Relaxed structures: NiCu6

In NiCu6, every Ni atom was replaced by Co or Pt. Each began in the structure of NiCu6, and the atoms and the lattice relaxed within its symmetry.

NiCu6 (R-3), relaxed in PBEsol (our DFT code):
{"group": "R-3", "cell": {"a": 6.632, "c": 6.141}, "sites": [["Cu", "18f", 0.0487, 0.8102, 0.668], ["Ni", "3a", 0, 0, 0]]}

NiCu6 (R-3), relaxed in WC (GPAW):
{"group": "R-3", "cell": {"a": 6.665, "c": 6.173}, "sites": [["Cu", "18f", 0.0488, 0.8103, 0.6682], ["Ni", "3a", 0, 0, 0]]}

NiCu6 (R-3), relaxed in rMS-RPBEl (VASP):
{"group": "R-3", "cell": {"a": 6.665, "c": 6.176}, "sites": [["Cu", "18f", 0.0488, 0.8101, 0.6687], ["Ni", "3a", 0, 0, 0]]}

NiCu6 (R-3), relaxed in HSE06 (our DFT code):
{"group": "R-3", "cell": {"a": 6.734, "c": 6.257}, "sites": [["Cu", "18f", 0.049, 0.8105, 0.6685], ["Ni", "3a", 0, 0, 0]]}

NiCu6 (R-3), relaxed in HISS (our DFT code):
{"group": "R-3", "cell": {"a": 6.724, "c": 6.248}, "sites": [["Cu", "18f", 0.049, 0.8104, 0.6686], ["Ni", "3a", 0, 0, 0]]}

CoCu6 (R-3), spin-polarized, relaxed in PBEsol (our DFT code):
{"group": "R-3", "cell": {"a": 6.638, "c": 6.155}, "sites": [["Co", "3a", 0, 0, 0], ["Cu", "18f", 0.0485, 0.8101, 0.6682]]}

CoCu6 (R-3), spin-polarized, relaxed in HISS (our DFT code):
{"group": "R-3", "cell": {"a": 6.823, "c": 6.309}, "sites": [["Co", "3a", 0, 0, 0], ["Cu", "18f", 0.0462, 0.8083, 0.6655]]}

PtCu6 (R-3), relaxed in PBEsol (our DFT code):
{"group": "R-3", "cell": {"a": 6.78, "c": 6.296}, "sites": [["Cu", "18f", 0.0448, 0.809, 0.6628], ["Pt", "3a", 0, 0, 0]]}

PtCu6 (R-3), relaxed in WC (GPAW):
{"group": "R-3", "cell": {"a": 6.813, "c": 6.328}, "sites": [["Cu", "18f", 0.0449, 0.8091, 0.6628], ["Pt", "3a", 0, 0, 0]]}

PtCu6 (R-3), relaxed in rMS-RPBEl (VASP):
{"group": "R-3", "cell": {"a": 6.808, "c": 6.324}, "sites": [["Cu", "18f", 0.0451, 0.8092, 0.664], ["Pt", "3a", 0, 0, 0]]}

PtCu6 (R-3), relaxed in HSE06 (our DFT code):
{"group": "R-3", "cell": {"a": 6.878, "c": 6.411}, "sites": [["Cu", "18f", 0.0458, 0.8099, 0.6643], ["Pt", "3a", 0, 0, 0]]}

PtCu6 (R-3), relaxed in HISS (our DFT code):
{"group": "R-3", "cell": {"a": 6.871, "c": 6.405}, "sites": [["Cu", "18f", 0.0459, 0.8099, 0.6646], ["Pt", "3a", 0, 0, 0]]}

PtCu6 (R-3), held on the lattice of NiCu6, relaxed in r2SCAN (our DFT code):
{"group": "R-3", "cell": {"a": 6.655, "c": 6.161}, "sites": [["Cu", "18f", 0.0437, 0.8081, 0.6615], ["Pt", "3a", 0, 0, 0]]}

PtCu6 (R-3), held on the lattice of NiCu6, relaxed in PBEsol (our DFT code):
{"group": "R-3", "cell": {"a": 6.632, "c": 6.141}, "sites": [["Cu", "18f", 0.0438, 0.808, 0.6617], ["Pt", "3a", 0, 0, 0]]}

PtCu6 (R-3), held on the lattice of NiCu6, relaxed in HISS (our DFT code):
{"group": "R-3", "cell": {"a": 6.724, "c": 6.248}, "sites": [["Cu", "18f", 0.0446, 0.8088, 0.663], ["Pt", "3a", 0, 0, 0]]}
